Crystal record: Hg3Pb2Br4 (C2/m)

Hg3Pb2Br4 was derived from Hg3Pb2I4 (C2/m) by replacing I by Br.

Method
Structure relaxed by rVV10 in our DFT code. Also run on that structure: the hybrid HSE06 (our DFT code) and the hybrid HSE12s+SOC (our DFT code). Relaxed separately: r2SCAN+rVV10 (our DFT code).

Computing times, on virtual CPUs of a shared Intel Xeon server
Method | k-points | One run
rVV10 (our DFT code) | 7×4×7 | 2 min on 1 CPU
r2SCAN+rVV10 (our DFT code) | 7×4×7 | 54 s on 2 CPUs
HSE06 (our DFT code) | 4×2×4 | 80 s on 2 CPUs
HSE12s+SOC (our DFT code) | 4×2×4 | 3.6 min on 8 CPUs
One run is the wall time to compute the 9-atom cell from scratch, at fixed geometry with those k-points, plus any analysis of its bands, orbitals and charges, which differs between methods.

The cell's proportions changed by 23% as it relaxed. The formation energy's elemental references include the Br2 molecule. HSE12s is a refit of the screened hybrid HSE06, with more exact exchange of half the range. The geometry comes from the rVV10 functional, which tends to make lattice constants too large, by up to about 3%.

Properties
Property | Method and value
Band gap (eV) | rVV10 gives 0.54, HSE06 gives 0.90, HSE12s+SOC gives 0.43, r2SCAN+rVV10 gives 0.66
Formation energy (eV/atom) | rVV10 gives −0.764, r2SCAN+rVV10 gives −0.775
Volume per atom (Å³) | rVV10 gives 33.09, r2SCAN+rVV10 gives 31.64
Bulk modulus (GPa) | r2SCAN+rVV10 gives 22
Shear modulus (GPa) | r2SCAN+rVV10 gives 8

In rVV10 the gap is indirect; the valence edge is mainly Hg s; the conduction edge is mainly Pb p and Hg p. Local-orbital LDA in the program CP2K disagrees on the band gap, giving 0.10 eV.

Stability
At 0 K, rVV10 finds no imaginary vibration at the zone centre.

Structure
The crystal is monoclinic (C2/m). Its primitive cell in fractional coordinates:
a, b, c = 4.573, 8.08, 8.484 Å; α, β, γ = 99.1°, 105.64°, 90°
Br 0.1448 0.4802 0.2896
Br 0.8552 0.5198 0.7104
Br 0.3237 0.8949 0.6474
Br 0.6763 0.1051 0.3526
Hg 0 0 0
Hg 0.5126 0.7107 0.0253
Hg 0.4874 0.2893 0.9747
Pb 0.2855 0.27 0.5711
Pb 0.7145 0.73 0.4289